Relaxed structures from a DFT study of K on Ti's site in TiO2 (I41/amd)

They can include metastable forms and reference structures, such as a clean host or a free molecule. Learned potentials proposed many of the starting structures, and made any amorphous part.

A periodic cell (KO48Ti23, charge -2, net moment 1 μB), relaxed in HSE06:
72
Lattice="0 0 9.58 -7.5551 7.5551 0 -9.4438 -1.8888 4.79" pbc="T T T"
Ti -3.808 2.873 1.284
Ti -7.541 6.419 1.391
O -5.707 2.92 1.66
O -9.434 6.617 1.697
O -7.591 2.928 3.169
O -11.355 6.688 3.217
O -3.909 2.744 3.312
O -7.538 6.657 3.28
Ti -5.674 -0.913 3.615
O -9.393 0.914 3.587
Ti -9.437 2.733 3.616
Ti -5.682 2.821 3.656
Ti -9.481 6.633 3.677
O -1.928 1.007 4.009
O -5.647 4.742 4.043
O -13.221 4.751 4.027
O -9.486 4.796 3.957
O -5.79 0.939 4.063
O -9.361 -1.686 5.023
O -9.463 2.897 5.449
O -5.699 -0.939 5.596
O -5.639 2.846 5.616
O -13.329 2.885 5.569
O -9.483 6.638 5.591
Ti -1.957 0.978 5.944
Ti -9.498 4.644 5.896
K -9.555 0.437 5.973
Ti -13.223 4.736 6.004
Ti -5.602 4.721 5.996
Ti -5.68 0.945 6.077
O -7.562 4.678 6.334
O -3.777 0.948 6.412
O -11.358 4.736 6.399
O -15.084 4.675 6.513
O -7.402 1.01 6.599
O -11.576 1.255 6.633
O -1.875 1.005 7.892
O -9.473 4.567 7.929
O -5.652 4.642 7.952
O -13.184 4.779 8.006
O -5.544 0.943 8.081
O -7.608 6.518 8.081
Ti -7.575 4.606 8.222
O -9.466 0.982 8.375
Ti -7.656 0.967 8.412
Ti -3.767 0.995 8.418
Ti -15.048 4.733 8.445
Ti -11.296 4.764 8.411
Ti -11.325 1.038 8.457
O -7.487 -0.929 8.806
O -7.499 2.818 8.824
O -11.206 6.635 8.834
O -11.428 2.897 8.871
O -3.714 2.873 8.851
O -7.56 4.778 10.229
O -3.707 0.99 10.408
O -15.058 4.732 10.396
O -11.314 4.778 10.388
O -11.42 1.003 10.453
O -7.479 0.978 10.46
Ti -7.458 -0.925 10.744
Ti -7.554 2.809 10.803
Ti -11.301 2.874 10.824
Ti -11.281 6.647 10.801
O -9.417 -0.938 10.993
O -9.444 2.911 11.123
O -5.603 -0.907 11.175
O -13.221 2.908 11.217
O -7.502 -0.973 12.667
O -11.345 2.869 12.772
Ti -9.442 -0.903 12.864
Ti -13.223 2.843 13.202

A periodic cell (KO48Ti23, net moment 1 μB), relaxed in HSE06:
72
Lattice="0 0 9.58 -7.5551 7.5551 0 -9.4438 -1.8888 4.79" pbc="T T T"
Ti -3.777 2.888 1.289
Ti -7.537 6.172 1.591
O -5.698 2.869 1.688
O -9.309 6.768 1.677
O -7.586 2.938 3.204
O -11.319 6.678 3.195
O -3.856 2.771 3.288
O -7.536 6.416 3.404
Ti -5.654 -0.92 3.614
Ti -5.65 2.801 3.647
O -9.376 0.971 3.742
Ti -9.449 2.85 3.718
Ti -9.495 6.681 3.74
O -5.757 0.933 4.045
O -1.902 1.015 3.994
O -13.204 4.76 4.037
O -9.537 4.79 3.999
O -5.57 4.717 4.064
O -9.447 2.914 5.534
O -5.674 -0.941 5.582
O -5.667 2.829 5.639
O -13.354 2.906 5.605
O -9.453 6.67 5.603
Ti -2.004 1.048 5.918
Ti -9.482 4.666 5.947
Ti -13.201 4.749 6.02
Ti -5.599 4.689 6.01
K -9.637 -0.127 6.062
Ti -5.723 0.94 6.071
O -3.784 0.959 6.419
O -7.548 4.666 6.381
O -11.349 4.751 6.428
O -7.477 0.886 6.528
O -15.184 4.814 6.497
O -11.5 1.229 6.566
O -1.843 0.997 7.902
O -5.587 0.946 8.046
O -9.433 4.708 7.979
O -5.688 4.726 7.999
O -13.198 4.771 7.996
Ti -7.551 4.438 8.243
Ti -7.671 0.897 8.344
O -9.471 0.955 8.328
O -7.578 6.596 8.281
Ti -3.791 1.019 8.402
Ti -11.315 1.105 8.403
Ti -11.282 4.792 8.43
Ti -15.013 4.699 8.491
O -7.521 -0.967 8.797
O -7.515 2.75 8.794
O -3.748 2.887 8.844
O -11.245 6.662 8.838
O -11.389 2.935 8.868
O -7.478 7.263 9.386
O -7.566 4.646 10.291
O -7.435 0.936 10.436
O -11.453 1.033 10.432
O -3.681 1.001 10.398
O -15.079 4.725 10.409
O -11.234 4.805 10.41
Ti -7.393 -0.94 10.73
Ti -11.279 2.884 10.847
Ti -11.246 6.682 10.799
O -9.416 -0.775 10.934
Ti -7.558 2.711 10.873
O -5.573 -0.919 11.171
O -9.444 2.839 11.163
O -13.225 2.918 11.257
O -7.519 -0.991 12.663
Ti -9.431 -0.647 12.713
O -11.338 2.871 12.803
Ti -13.209 2.859 13.216

A periodic cell (KO48Ti23, charge +1), relaxed in HSE06:
72
Lattice="0 0 9.58 -7.5551 7.5551 0 -9.4438 -1.8888 4.79" pbc="T T T"
Ti -3.81 2.826 1.245
Ti -7.689 6.188 1.422
O -9.424 7.119 1.494
O -5.728 2.735 1.659
O -8.949 5.092 2.645
O -7.699 2.653 3.125
O -11.273 6.49 3.146
Ti -9.369 3.475 3.16
O -7.53 6.907 3.211
O -3.927 2.919 3.262
Ti -9.48 6.883 3.456
Ti -5.644 -1.05 3.595
Ti -5.737 2.754 3.604
O -5.666 0.849 3.993
O -2.125 1.04 4.021
O -13.186 4.648 4.028
O -5.885 4.649 4.046
O -9.187 0.237 4.726
O -9.549 3.989 4.885
O -9.374 6.708 5.434
O -5.659 -1.045 5.564
O -5.803 2.731 5.599
O -13.179 2.796 5.584
O -8.547 -0.355 5.839
Ti -5.566 0.822 5.959
Ti -13.281 4.637 6.036
Ti -5.711 4.605 6.025
Ti -1.866 1.065 6.056
Ti -9.483 5.118 6.232
K -9.48 2.155 6.32
O -7.606 0.541 6.383
O -3.77 0.86 6.379
O -15.172 4.549 6.443
O -11.506 0.813 6.529
O -7.579 4.733 6.517
O -11.365 4.822 6.518
O -5.705 0.953 7.871
O -1.883 0.952 7.959
O -13.275 4.601 7.996
O -5.658 4.662 8.01
O -9.448 4.742 8.111
Ti -11.413 0.945 8.336
O -9.479 0.752 8.368
Ti -3.894 0.975 8.379
Ti -7.501 4.529 8.429
Ti -15.151 4.625 8.407
Ti -11.402 4.715 8.434
Ti -7.736 0.714 8.459
O -7.586 2.697 8.72
O -11.344 2.822 8.756
O -3.731 2.833 8.784
O -11.357 6.629 8.789
O -7.392 -1.079 8.856
O -7.584 6.612 9.072
O -3.976 0.954 10.318
O -7.434 4.512 10.345
O -7.523 0.786 10.388
O -11.399 0.944 10.45
O -15.114 4.607 10.406
O -11.33 4.743 10.372
Ti -7.541 2.586 10.737
Ti -11.359 2.82 10.727
Ti -11.292 6.667 10.716
Ti -7.45 -1.122 10.815
O -9.454 2.774 10.924
O -9.419 -1.014 11.214
O -5.623 -0.999 11.212
O -13.259 2.765 11.187
O -7.507 -1.156 12.748
O -11.267 2.909 12.654
Ti -9.422 -1.192 13.098
Ti -13.157 2.799 13.136

A periodic cell (KO48Ti23, charge +3), relaxed in DD-RSH-CAM:
72
Lattice="0 0 9.58 -7.5551 7.5551 0 -9.4438 -1.8888 4.79" pbc="T T T"
Ti -4.157 2.918 0.942
Ti -7.623 6.392 1.204
O -9.36 6.806 1.572
O -5.764 2.821 1.667
O -7.458 6.546 3.121
O -11.252 6.675 3.093
O -7.609 2.803 3.183
Ti -5.566 -0.907 3.528
O -3.738 2.764 3.519
Ti -9.403 6.596 3.632
O -9.414 0.818 3.738
Ti -9.487 2.669 3.698
Ti -5.847 2.818 3.675
O -13.15 4.774 3.941
O -5.726 0.933 4.001
O -5.696 4.697 4.032
O -9.411 4.772 3.978
O -1.778 0.978 4.058
O -5.373 -0.956 5.47
O -13.447 2.925 5.481
O -9.496 2.866 5.489
O -9.475 6.613 5.543
O -5.778 2.79 5.586
O -8.047 -0.902 5.845
K -10.419 0.232 5.922
Ti -9.42 4.632 5.897
Ti -13.047 4.773 5.924
Ti -5.556 0.863 5.968
Ti -1.891 0.869 5.967
Ti -5.673 4.67 5.985
O -15.14 5.357 6.259
O -7.452 0.152 6.449
O -3.762 0.963 6.354
O -11.305 4.659 6.409
O -7.573 4.723 6.412
O -12.376 1.183 7.169
O -5.722 1.04 7.84
O -13.288 4.667 7.833
O -1.899 0.918 7.917
O -5.715 4.811 7.932
O -9.452 4.785 7.978
O -9.431 0.999 8.153
Ti -3.769 0.95 8.312
Ti -7.587 4.679 8.329
Ti -7.654 0.905 8.417
Ti -11.297 4.737 8.395
Ti -15.078 4.727 8.487
Ti -11.159 1.013 8.731
O -3.87 2.896 8.709
O -7.502 -0.961 8.832
O -7.575 2.871 8.801
O -11.398 6.653 8.757
O -11.321 2.916 8.921
O -7.55 6.816 8.993
O -7.572 0.942 10.323
O -3.726 1.046 10.263
O -15.045 4.71 10.337
O -7.525 4.692 10.371
O -11.285 4.825 10.372
O -11.279 0.989 10.524
Ti -7.412 -0.958 10.74
Ti -11.283 6.699 10.723
Ti -7.7 2.775 10.775
Ti -11.334 2.96 10.856
O -9.395 -1.012 11.078
O -5.58 -0.844 11.131
O -13.246 2.871 11.182
O -9.462 2.889 11.185
O -7.464 -1.003 12.64
O -11.36 2.85 12.785
Ti -9.349 -0.916 12.866
Ti -13.264 2.947 13.107

A periodic cell (KO48Ti23, charge +1, net moment 2 μB), relaxed in DD-RSH-CAM:
72
Lattice="0 0 9.58 -7.5551 7.5551 0 -9.4438 -1.8888 4.79" pbc="T T T"
Ti -4.064 2.839 1.001
Ti -7.474 6.457 1.203
O -9.362 6.737 1.581
O -5.668 2.804 1.764
O -2.81 2.792 2.247
O -11.275 6.728 3.117
O -7.58 2.953 3.163
O -7.502 6.648 3.154
Ti -5.577 -0.933 3.573
O -9.287 0.964 3.552
Ti -9.398 2.942 3.598
Ti -9.38 6.66 3.562
Ti -5.817 2.859 3.754
O -9.467 4.854 3.915
O -5.787 0.93 4.029
O -13.144 4.741 3.983
O -1.798 0.978 4.106
O -3.881 2.826 4.064
O -5.733 4.753 4.058
O -9.257 3.02 5.419
O -8.949 -1.005 5.475
O -5.541 -0.968 5.527
O -13.244 2.832 5.476
O -5.786 2.838 5.628
O -9.442 6.64 5.561
K -10.395 0.976 5.694
Ti -5.447 0.911 5.937
Ti -1.746 0.898 5.959
Ti -13.161 4.7 5.973
Ti -9.407 4.734 5.963
Ti -5.659 4.758 6.019
O -8.117 -0.245 6.092
O -15.036 4.643 6.427
O -11.301 4.655 6.406
O -7.521 4.855 6.439
O -3.71 0.948 6.488
O -6.249 0.939 7.495
O -13.175 4.732 7.946
O -9.423 4.723 7.938
O -1.753 0.948 8.04
O -5.649 4.736 7.969
O -9.527 0.995 8.098
Ti -3.483 0.92 8.382
Ti -15.062 4.718 8.37
Ti -11.295 4.733 8.373
Ti -7.552 4.797 8.369
Ti -7.803 0.962 8.529
Ti -11.333 1.01 8.639
O -3.789 2.812 8.693
O -11.287 6.63 8.743
O -7.547 -0.969 8.843
O -11.32 2.894 8.896
O -7.586 2.858 8.861
O -7.553 6.598 8.879
O -3.792 0.951 10.25
O -7.569 0.947 10.393
O -14.988 4.715 10.364
O -7.462 4.7 10.399
O -11.287 4.796 10.367
O -11.259 0.978 10.526
Ti -7.393 -1.009 10.72
Ti -7.622 2.825 10.775
Ti -11.307 2.904 10.83
Ti -11.258 6.633 10.753
O -9.36 -1.013 11.123
O -9.423 2.958 11.142
O -5.579 -0.9 11.15
O -13.202 2.866 11.195
O -7.424 -1.039 12.684
O -11.304 2.853 12.775
Ti -9.228 -0.757 12.985
Ti -13.205 2.892 13.122

A periodic cell (KO48Ti23, charge -1), relaxed in DD-RSH-CAM:
72
Lattice="0 0 9.58 -7.5551 7.5551 0 -9.4438 -1.8888 4.79" pbc="T T T"
Ti -3.786 2.881 1.291
Ti -7.542 6.276 1.485
O -5.704 2.872 1.689
O -9.38 6.686 1.691
O -7.591 2.888 3.192
O -11.338 6.665 3.193
O -3.879 2.819 3.289
O -7.538 6.564 3.31
Ti -5.666 -0.915 3.618
O -9.408 0.922 3.705
Ti -9.447 2.776 3.693
Ti -5.662 2.822 3.652
Ti -9.496 6.644 3.7
O -1.928 1.007 4.006
O -13.22 4.754 4.044
O -9.488 4.791 3.99
O -5.731 0.943 4.065
O -5.644 4.737 4.069
O -9.453 2.92 5.5
O -5.691 -0.938 5.579
O -5.661 2.849 5.621
O -13.311 2.892 5.587
O -9.477 6.658 5.578
Ti -1.997 1.016 5.92
Ti -9.485 4.666 5.932
K -9.555 0.014 6.049
Ti -13.209 4.746 6.013
Ti -5.604 4.712 6.013
Ti -5.7 0.954 6.072
O -3.785 0.957 6.417
O -7.553 4.72 6.407
O -11.351 4.756 6.424
O -15.122 4.737 6.52
O -7.432 0.95 6.57
O -11.52 1.154 6.591
O -1.868 1.006 7.875
O -5.561 0.972 8.049
O -9.453 4.657 7.952
O -5.662 4.686 7.977
O -13.188 4.76 7.996
O -9.458 0.972 8.339
Ti -7.558 4.58 8.266
Ti -7.656 0.97 8.379
Ti -3.776 1.008 8.411
Ti -11.303 1.066 8.419
Ti -11.284 4.77 8.421
O -7.601 6.61 8.354
Ti -15.022 4.725 8.464
O -7.498 -0.94 8.801
O -7.525 2.829 8.824
O -11.242 6.647 8.842
O -11.382 2.909 8.871
O -3.731 2.881 8.86
O -7.436 7.404 9.512
O -7.557 4.686 10.33
O -11.426 1.015 10.425
O -7.459 0.958 10.419
O -3.712 0.99 10.39
O -15.05 4.738 10.392
O -11.273 4.785 10.387
Ti -7.415 -0.931 10.725
Ti -11.287 2.874 10.834
Ti -11.272 6.663 10.793
Ti -7.561 2.744 10.854
O -9.417 -0.871 10.97
O -5.586 -0.915 11.178
O -13.222 2.902 11.248
O -9.447 2.86 11.17
O -7.502 -0.946 12.643
Ti -9.442 -0.771 12.765
O -11.336 2.871 12.781
Ti -13.211 2.847 13.212

A periodic cell (KO48Ti23, charge -3), relaxed in DD-RSH-CAM:
72
Lattice="0 0 9.58 -7.5551 7.5551 0 -9.4438 -1.8888 4.79" pbc="T T T"
Ti -7.54 6.565 1.119
Ti -3.819 2.849 1.279
O -9.438 6.609 1.586
O -5.703 2.845 1.661
O -7.605 2.868 3.149
O -7.529 6.701 3.121
O -11.342 6.67 3.157
O -3.927 2.828 3.315
Ti -9.461 2.776 3.516
Ti -9.421 6.636 3.541
Ti -5.659 -0.933 3.597
Ti -5.692 2.81 3.643
O -9.41 4.876 3.869
O -1.927 0.995 4.039
O -13.22 4.721 4.02
O -5.734 4.733 4.029
O -5.743 0.919 4.06
O -9.398 -1.199 5.322
O -9.555 3.087 5.321
O -9.462 6.648 5.525
O -5.635 -0.959 5.565
O -5.666 2.827 5.596
O -13.262 2.851 5.566
Ti -9.458 4.766 5.905
K -9.432 0.945 5.987
Ti -1.881 0.954 5.985
Ti -13.221 4.722 5.989
Ti -5.672 4.714 5.985
Ti -5.617 0.929 6.068
O -3.739 0.943 6.449
O -15.094 4.686 6.409
O -7.565 4.711 6.372
O -11.352 4.779 6.414
O -11.58 1.002 6.647
O -7.295 0.907 6.657
O -1.838 0.894 7.929
O -9.467 4.63 7.911
O -5.656 4.647 7.941
O -13.222 4.717 7.956
O -5.506 0.938 8.108
Ti -7.578 4.691 8.33
O -9.441 0.945 8.401
Ti -3.749 0.965 8.437
Ti -15.123 4.716 8.378
Ti -11.32 4.729 8.376
Ti -7.609 0.932 8.463
Ti -11.284 0.956 8.455
O -7.554 6.453 8.657
O -7.489 -0.974 8.839
O -7.506 2.783 8.839
O -11.39 2.864 8.834
O -11.255 6.598 8.825
O -3.688 2.858 8.855
O -7.55 4.685 10.318
O -3.777 0.95 10.392
O -15.093 4.696 10.353
O -11.362 4.745 10.352
O -7.494 0.919 10.458
O -11.395 0.97 10.451
Ti -7.538 -0.961 10.779
Ti -7.563 2.826 10.781
Ti -11.351 2.851 10.776
Ti -11.325 6.615 10.779
O -9.418 -1.006 11.098
O -9.469 2.896 11.103
O -5.641 -0.963 11.204
O -13.247 2.857 11.201
O -7.526 -1.008 12.719
O -11.365 2.895 12.713
Ti -9.434 -0.899 13.096
O -9.447 0.942 13.153
Ti -13.23 2.821 13.177

A periodic cell (KO48Ti23, charge -2, net moment 1 μB), relaxed in DD-RSH-CAM:
72
Lattice="0 0 9.58 -7.5551 7.5551 0 -9.4438 -1.8888 4.79" pbc="T T T"
Ti -3.815 2.869 1.288
Ti -7.545 6.442 1.381
O -5.715 2.913 1.662
O -9.445 6.6 1.703
O -7.595 2.915 3.153
O -11.358 6.681 3.207
O -3.922 2.784 3.305
O -7.54 6.674 3.261
Ti -5.673 -0.915 3.622
Ti -9.445 2.749 3.597
Ti -5.687 2.82 3.657
Ti -9.485 6.64 3.665
O -1.941 1.005 4.025
O -13.235 4.745 4.038
O -9.477 4.816 3.959
O -5.766 0.939 4.076
O -5.673 4.744 4.055
O -9.39 -1.655 5.044
O -9.475 2.932 5.419
O -5.683 -0.942 5.59
O -5.64 2.845 5.605
O -13.306 2.879 5.566
O -9.479 6.646 5.58
Ti -9.498 4.667 5.893
K -9.516 0.513 5.956
Ti -1.945 0.978 5.955
Ti -13.224 4.734 6.005
Ti -5.61 4.719 5.996
Ti -5.658 0.946 6.084
O -7.561 4.672 6.348
O -3.765 0.953 6.426
O -11.359 4.743 6.409
O -15.086 4.673 6.518
O -7.368 0.991 6.625
O -11.581 1.181 6.642
O -1.871 0.994 7.89
O -9.47 4.588 7.917
O -5.652 4.63 7.944
O -13.187 4.761 7.998
O -7.58 6.516 8.043
O -5.525 0.948 8.077
Ti -7.575 4.582 8.226
Ti -7.65 0.949 8.423
O -9.458 0.961 8.37
Ti -3.757 0.988 8.428
Ti -15.055 4.73 8.444
Ti -11.299 4.755 8.406
Ti -11.31 1.02 8.453
O -7.48 -0.937 8.827
O -7.517 2.81 8.83
O -11.213 6.628 8.845
O -11.4 2.889 8.868
O -3.711 2.871 8.865
O -7.558 4.796 10.205
O -11.409 1.001 10.441
O -7.481 0.976 10.45
O -3.73 0.979 10.403
O -15.059 4.73 10.389
O -11.33 4.769 10.372
Ti -7.469 -0.928 10.757
Ti -7.559 2.812 10.8
Ti -11.313 2.872 10.813
Ti -11.296 6.639 10.801
O -9.414 -0.939 11.022
O -9.447 2.922 11.128
O -5.613 -0.92 11.195
O -13.225 2.891 11.222
O -7.506 -0.951 12.674
O -11.35 2.878 12.753
Ti -9.44 -0.888 12.897
O -9.413 0.929 13.155
Ti -13.222 2.835 13.202

A periodic cell (KO48Ti23, net moment 1 μB), relaxed in DD-RSH-CAM:
72
Lattice="0 0 9.58 -7.5551 7.5551 0 -9.4438 -1.8888 4.79" pbc="T T T"
Ti -3.786 2.885 1.293
Ti -7.536 6.185 1.576
O -5.703 2.857 1.692
O -9.324 6.737 1.682
O -7.59 2.923 3.188
O -11.324 6.671 3.186
O -3.871 2.808 3.288
O -7.536 6.457 3.374
Ti -5.654 -0.92 3.623
O -9.396 0.99 3.708
Ti -5.652 2.805 3.651
Ti -9.456 2.869 3.698
Ti -9.501 6.677 3.722
O -1.925 1.009 4.011
O -13.221 4.756 4.047
O -9.517 4.805 3.994
O -5.737 0.933 4.06
O -5.607 4.721 4.077
O -9.46 2.94 5.509
O -5.665 -0.943 5.577
O -5.666 2.83 5.629
O -13.327 2.901 5.597
O -9.458 6.672 5.587
Ti -2.002 1.037 5.926
Ti -9.48 4.678 5.943
K -9.593 -0.051 6.03
Ti -13.196 4.746 6.018
Ti -5.608 4.691 6.013
Ti -5.705 0.942 6.077
O -3.777 0.962 6.432
O -7.552 4.671 6.402
O -11.347 4.761 6.438
O -15.175 4.785 6.504
O -7.443 0.884 6.556
O -11.517 1.167 6.584
O -1.836 0.994 7.894
O -5.566 0.955 8.047
O -9.428 4.712 7.969
O -5.691 4.716 7.994
O -13.198 4.753 7.988
O -9.464 0.936 8.321
Ti -7.552 4.432 8.256
O -7.569 6.605 8.312
Ti -7.668 0.894 8.36
Ti -3.786 1.013 8.413
Ti -11.303 1.081 8.408
Ti -11.282 4.779 8.429
Ti -15.012 4.698 8.486
O -7.504 -0.971 8.812
O -7.527 2.75 8.804
O -11.242 6.653 8.847
O -11.365 2.922 8.868
O -3.74 2.885 8.858
O -7.48 7.283 9.394
O -7.557 4.651 10.292
O -7.449 0.934 10.429
O -11.436 1.026 10.424
O -3.705 0.992 10.393
O -15.066 4.726 10.401
O -11.262 4.796 10.393
Ti -7.396 -0.942 10.733
Ti -11.289 2.878 10.837
Ti -11.263 6.673 10.794
Ti -7.562 2.712 10.874
O -9.414 -0.796 10.95
O -5.581 -0.922 11.188
O -9.449 2.861 11.169
O -13.233 2.894 11.263
O -7.524 -0.968 12.66
Ti -9.431 -0.632 12.717
O -11.343 2.889 12.783
Ti -13.21 2.854 13.216

A periodic cell (KO48Ti23, charge +1), relaxed in DD-RSH-CAM:
72
Lattice="0 0 9.58 -7.5551 7.5551 0 -9.4438 -1.8888 4.79" pbc="T T T"
Ti -3.829 2.824 1.247
Ti -7.697 6.175 1.431
O -9.426 7.095 1.504
O -5.738 2.746 1.667
O -8.984 5.105 2.664
O -7.696 2.688 3.112
O -11.289 6.545 3.138
Ti -9.383 3.494 3.16
O -7.526 6.873 3.2
O -3.936 2.877 3.27
Ti -9.482 6.888 3.446
Ti -5.652 -1.043 3.596
Ti -5.738 2.757 3.618
O -5.695 0.851 4.013
O -2.046 1.041 4.032
O -13.186 4.655 4.038
O -5.859 4.653 4.057
O -9.12 0.112 4.766
O -9.528 3.977 4.897
O -9.419 6.692 5.427
O -5.649 -1.036 5.557
O -5.789 2.74 5.596
O -13.201 2.802 5.579
O -8.426 -0.412 5.86
Ti -5.557 0.828 5.97
Ti -1.868 1.056 6.042
Ti -13.275 4.642 6.029
Ti -5.706 4.629 6.019
K -9.511 2.063 6.201
Ti -9.485 5.103 6.224
O -7.577 0.543 6.392
O -3.761 0.879 6.393
O -15.171 4.526 6.451
O -11.361 4.803 6.523
O -7.575 4.764 6.526
O -11.545 0.833 6.551
O -5.685 0.946 7.873
O -1.866 0.944 7.948
O -13.269 4.641 7.983
O -5.662 4.665 8.002
O -9.448 4.73 8.09
O -9.478 0.823 8.344
Ti -11.412 0.959 8.346
Ti -3.878 0.977 8.385
Ti -7.503 4.524 8.424
Ti -15.139 4.636 8.394
Ti -11.395 4.721 8.437
Ti -7.742 0.741 8.459
O -7.562 2.705 8.732
O -7.442 -1.064 8.848
O -11.389 2.834 8.781
O -3.737 2.834 8.801
O -11.351 6.627 8.801
O -7.583 6.605 9.085
O -3.968 0.958 10.312
O -7.469 4.51 10.338
O -7.537 0.799 10.375
O -11.399 0.946 10.441
O -15.093 4.62 10.382
O -11.33 4.747 10.366
Ti -7.544 2.598 10.747
Ti -11.368 2.813 10.735
Ti -11.319 6.664 10.723
Ti -7.461 -1.11 10.799
O -9.464 2.785 10.947
O -9.421 -1.034 11.206
O -5.631 -0.988 11.209
O -13.263 2.77 11.206
O -7.51 -1.173 12.719
O -11.277 2.933 12.654
Ti -9.422 -1.233 13.084
Ti -13.174 2.804 13.149

A periodic cell (KO48Ti23, charge +2, net moment 1 μB), relaxed in HSE06:
72
Lattice="0 0 9.58 -7.5551 7.5551 0 -9.4438 -1.8888 4.79" pbc="T T T"
Ti -4.155 2.891 0.905
Ti -7.501 6.361 1.249
O -9.379 6.745 1.619
O -5.749 2.849 1.651
O -2.968 2.958 2.419
O -11.285 6.658 3.14
O -7.603 2.81 3.18
O -7.515 6.628 3.188
Ti -5.592 -0.926 3.555
O -3.763 2.879 3.6
Ti -9.408 6.608 3.617
O -9.458 0.905 3.728
Ti -9.505 2.756 3.733
Ti -5.82 2.819 3.686
O -5.686 0.937 3.973
O -5.731 4.716 4.009
O -13.191 4.761 3.965
O -9.417 4.759 3.975
O -1.834 0.969 4.05
O -5.552 -0.964 5.533
O -13.26 2.849 5.473
O -9.552 2.856 5.527
O -5.72 2.813 5.578
O -9.452 6.599 5.573
O -8.171 -0.3 5.767
K -10.62 0.027 5.874
Ti -5.496 0.909 5.944
Ti -9.463 4.638 5.922
Ti -1.829 0.844 5.978
Ti -13.179 4.732 5.977
Ti -5.686 4.747 5.973
O -7.531 0.671 6.318
O -3.726 0.948 6.318
O -15.067 4.662 6.411
O -11.322 4.694 6.415
O -7.563 4.65 6.356
O -5.673 0.935 7.837
O -1.878 0.949 7.912
O -5.725 4.865 7.947
O -13.183 4.685 7.952
O -9.407 4.789 7.963
O -9.439 0.922 8.12
Ti -3.771 0.909 8.297
Ti -7.576 4.496 8.285
Ti -7.666 0.848 8.401
Ti -15.069 4.681 8.355
Ti -11.302 4.739 8.374
Ti -11.149 1.002 8.732
O -7.524 2.775 8.717
O -3.924 2.869 8.652
O -7.462 -0.976 8.751
O -11.322 6.633 8.762
O -11.259 2.901 8.893
O -7.54 7.172 9.25
O -7.58 0.934 10.334
O -3.717 1.026 10.255
O -15.043 4.709 10.344
O -7.57 4.658 10.255
O -11.294 4.805 10.393
O -11.25 0.99 10.537
Ti -7.39 -0.999 10.715
Ti -11.241 6.662 10.749
Ti -7.708 2.752 10.81
Ti -11.344 2.95 10.838
O -9.373 -1.018 11.063
O -5.571 -0.866 11.121
O -13.242 2.857 11.164
O -9.455 2.904 11.159
O -7.45 -0.976 12.622
O -11.361 2.877 12.78
Ti -9.319 -0.802 12.895
Ti -13.248 2.942 13.102

A periodic cell (KO48Ti23, charge +2, net moment 1 μB), relaxed in DD-RSH-CAM:
72
Lattice="0 0 9.58 -7.5551 7.5551 0 -9.4438 -1.8888 4.79" pbc="T T T"
Ti -4.151 2.891 0.907
Ti -7.508 6.35 1.251
O -9.386 6.715 1.629
O -5.747 2.846 1.657
O -2.968 2.928 2.413
O -11.295 6.659 3.127
O -7.603 2.812 3.169
O -7.518 6.622 3.172
Ti -5.604 -0.93 3.551
O -3.756 2.888 3.585
Ti -9.417 6.61 3.61
O -9.46 0.918 3.748
Ti -9.51 2.765 3.716
Ti -5.818 2.817 3.685
O -5.677 0.94 3.985
O -5.726 4.711 4.015
O -13.211 4.76 3.97
O -9.422 4.775 3.971
O -1.84 0.974 4.053
O -5.557 -0.964 5.521
O -13.266 2.85 5.47
O -9.56 2.889 5.501
O -5.705 2.811 5.567
O -9.443 6.603 5.561
O -8.127 -0.247 5.785
K -10.597 0.015 5.892
Ti -5.487 0.906 5.944
Ti -9.465 4.657 5.915
Ti -1.832 0.848 5.977
Ti -13.184 4.735 5.979
Ti -5.684 4.744 5.969
O -3.719 0.931 6.335
O -7.485 0.703 6.36
O -7.561 4.644 6.355
O -15.075 4.668 6.421
O -11.329 4.708 6.421
O -5.644 0.935 7.846
O -1.87 0.958 7.896
O -13.188 4.692 7.939
O -9.406 4.759 7.949
O -5.729 4.825 7.933
O -9.436 0.915 8.149
Ti -3.775 0.903 8.302
Ti -7.581 4.455 8.264
Ti -7.661 0.838 8.414
Ti -15.076 4.682 8.355
Ti -11.305 4.737 8.369
Ti -11.155 1.003 8.729
O -7.53 2.749 8.725
O -3.903 2.873 8.665
O -7.473 -0.983 8.763
O -11.304 6.626 8.769
O -11.27 2.899 8.894
O -7.536 7.251 9.306
O -3.726 1.018 10.246
O -7.566 4.65 10.218
O -7.563 0.931 10.335
O -15.053 4.703 10.333
O -11.298 4.8 10.375
O -11.266 0.994 10.525
Ti -7.403 -1.004 10.721
Ti -7.703 2.749 10.814
Ti -11.346 2.947 10.834
Ti -11.251 6.65 10.751
O -9.376 -1.01 11.067
O -5.579 -0.893 11.128
O -13.242 2.872 11.178
O -9.455 2.898 11.164
O -7.457 -0.949 12.614
O -11.36 2.884 12.766
Ti -9.34 -0.784 12.892
Ti -13.251 2.937 13.102
